Relaxed structures: VCrCl6

Sheets with different numbers of (0001) layers were taken from layered VCrCl6, stacked as in the bulk. Each sheet stands free in vacuum, and its atoms and in-plane lattice relaxed.

A sheet of VCrCl6 (R3), 1 layer, spin-polarized, relaxed in rev-vdW-DF2 (VASP):
8
Lattice="6.0027 0 0 -3.0014 5.1985 0 0 0 15.6785" pbc="T T F"
Cl 3.864 0.016 6.494
Cl 1.083 1.845 6.494
Cl 4.057 3.338 6.494
Cr 3.001 1.733 7.839
V 0 3.466 7.839
Cl 2.139 0.016 9.185
Cl 4.919 1.845 9.185
Cl 1.946 3.338 9.185

A sheet of VCrCl6 (R3), 2 layers, spin-polarized, relaxed in rev-vdW-DF2 (VASP):
16
Lattice="5.9936 0 0 -2.9968 5.1906 0 0 0 21.3644" pbc="T T F"
Cl 3.861 0.017 6.472
Cl 1.081 1.838 6.472
Cl 4.048 3.336 6.472
Cr 2.997 1.73 7.817
V 0 3.46 7.822
Cl 2.121 0.013 9.159
Cl 4.922 1.83 9.159
Cl 1.948 3.347 9.159
Cl 4.07 0.095 12.205
Cl 1.044 1.618 12.205
Cl 3.876 3.477 12.205
Cr 0 0 13.547
V 2.997 1.73 13.54
Cl 1.916 0.111 14.892
Cl 4.94 1.604 14.892
Cl 2.135 3.476 14.892
